Li6HgCl8 (Fm-3m)

This crystal was built from Na6CdCl8 (Fm-3m) by replacing Na by Li, then replacing Cd by Hg.

Method
Structure relaxed by PBE in the program VASP. Also run on that structure: the hybrid HSE06@PBE (GPAW) and r2SCAN (Quantum ESPRESSO). Relaxed separately: the machine-learned potential MACE-MPA-0.

Computing times, on virtual CPUs of a shared server
Method | k-points | One run
PBE (VASP) | 5×5×5 | not given
r2SCAN (Quantum ESPRESSO) | 5×5×5 | 5.3 min on 6 CPUs
HSE06@PBE (GPAW) | 3×3×3 | not given
MACE-MPA-0 | n/a | under 1 s on 1 CPU
One run is the wall time to compute the 15-atom cell from scratch, at fixed geometry with those k-points, plus any analysis of its bands, orbitals and charges, which differs between methods.

Spin-orbit coupling is left out of the properties listed below, though the crystal holds Hg.

Structure
The crystal is cubic (Fm-3m). Its primitive cell in POSCAR format:
Li6HgCl8
1.0
0 5.2474 5.2474
5.2474 0 5.2474
5.2474 5.2474 0
Li Cl Hg
6 8 1
Direct
0.5 0.5 0
0 0.5 0
0.5 0 0
0 0.5 0.5
0.5 0 0.5
0 0 0.5
0.7454 0.2546 0.7454
0.25 0.25 0.25
0.75 0.75 0.75
0.2546 0.7454 0.2546
0.2546 0.7454 0.7454
0.7454 0.2546 0.2546
0.7454 0.7454 0.2546
0.2546 0.2546 0.7454
0 0 0

Li has 6 Cl at 2.62 Å; Hg has 6 Cl at 2.67 Å.

Stability
At 0 K, local-orbital PBE in the program CP2K finds no imaginary vibration at the zone centre.

Properties
Property | Method and value
Band gap (eV) | PBE gives 2.49, HSE06@PBE gives 3.84, r2SCAN gives 2.80
Formation energy (eV/atom) | PBE gives −1.569, MACE-MPA-0 gives −1.648
Volume per atom (Å³) | PBE gives 19.26, MACE-MPA-0 gives 19.30
Bulk modulus (GPa) | MACE-MPA-0 gives 33
Harmonic-mean electron mass (m_e) | PBE gives 0.487
Shear modulus (GPa) | MACE-MPA-0 gives 17
Highest TO phonon at Γ (cm⁻¹) | MACE-MPA-0 gives 371

In PBE the gap is direct; the valence edge is mainly Cl p; the conduction edge is mainly Hg s and Cl p.